W3Ru3P2 (Pm)

This crystal was modelled from Mo3Ru3P2 (Pm; itself made from Re3N by substitution) by replacing Mo by W.

GPAW relaxed the cell in PBEsol, with GPAW's PBE PAW data sets, plane waves to 550 eV, Gaussian smearing of 0.1 eV. A copy was also relaxed with the machine-learned potential PET-OMat-S.

Computing times, on virtual CPUs of a shared server
Method | k-points | One run
PBEsol (GPAW) | 7×12×5 | 2.2 min on 8 CPUs
r2SCAN (VASP) | 7×12×5 | not given
PET-OMat-S | n/a | under 1 s on 1 CPU
One run is the wall time to compute the 8-atom cell from scratch, at fixed geometry with those k-points, plus any analysis of its bands, orbitals and charges, which differs between methods.

The density of states is a broadened average over interpolated bands, and can be 20% or more from the value at the Fermi level itself. The formation energy's elemental references include orthorhombic P.

The crystal is monoclinic (Pm). Its primitive cell in POSCAR format:
W3Ru3P2
1.0
5.0744 0 0.0236
0 2.9645 0
0.035 0 7.5362
P W Ru
2 3 3
Direct
0.0011 0 0.4917
0.4995 0.5 0.4914
0.6595 0 0.7197
0.1619 0.5 0.7239
0.5002 0.5 0.0025
0.6676 0 0.284
0.0089 0 0.002
0.1679 0.5 0.2847

Method | Formation energy (eV/atom) | Volume per atom (Å³) | Bulk modulus (GPa) | Density of states at E_F (states/eV per atom)
PBEsol | −0.097 | 14.17 | n/a | 0.70
PET-OMat-S | −0.072 | 14.56 | 236 | n/a

It has no band gap in PBEsol, and the states at the Fermi level are mainly Ru d and W d.

At 0 K, PET-OMat-S finds no imaginary vibration in a supercell of 64 atoms.